CaZn5O6 (P31m)

CaZn5O6 was derived from MgZn5O6 (P31m; itself made from ZnO by substitution) by replacing Mg by Ca.

We optimised the atoms and lattice with plane-wave PBE in VASP, keeping the symmetry. We then ran the hybrid HSE06@PBE (GPAW) on the result. For comparison we relaxed it with the machine-learned potential MACE-MPA-0.

Computing times, on virtual CPUs of a shared server
Method | k-points | One run
PBE (VASP) | 6×6×6 | not given
HSE06@PBE (GPAW) | 3×3×3 | 4.4 min on 4 CPUs
MACE-MPA-0 | n/a | 1.2 s on 1 CPU
One run is the wall time to compute the 12-atom cell from scratch, at fixed geometry with those k-points, plus any analysis of its bands, orbitals and charges, which differs between methods.

The crystal is trigonal (P31m). Its primitive cell in extended XYZ format, in Å:
12
Lattice="-2.9205 5.0585 0 -2.9205 -5.0585 0 0 0 5.3508" pbc="T T T"
O -2.921 1.686 4.684
O -3.701 0 1.996
O 0 0 4.943
O -1.07 -1.853 1.996
O -2.921 -1.686 4.684
O -1.07 1.853 1.996
Ca 0 0 2.624
Zn -2.921 1.686 2.662
Zn -3.835 0 0.004
Zn -1.003 -1.738 0.004
Zn -2.921 -1.686 2.662
Zn -1.003 1.738 0.004

Ca has 4 O at 2.23 to 2.32 Å; Zn has 4 O at 1.97 to 2.05 Å.

Property | Method and value
Band gap (eV) | PBE gives 1.19, HSE06@PBE gives 2.87
Formation energy (eV/atom) | PBE gives −1.672, MACE-MPA-0 gives −1.802
Volume per atom (Å³) | PBE gives 13.17, MACE-MPA-0 gives 13.18
Bulk modulus (GPa) | MACE-MPA-0 gives 115
Harmonic-mean electron mass (m_e) | PBE gives 0.207
Harmonic-mean hole mass (m_e) | PBE gives 0.72

In PBE the gap is direct; the valence edge is mainly O p; the conduction edge is mainly Zn s and O s.

At 0 K, MACE-MPA-0 finds no imaginary vibration in a supercell of 24 atoms.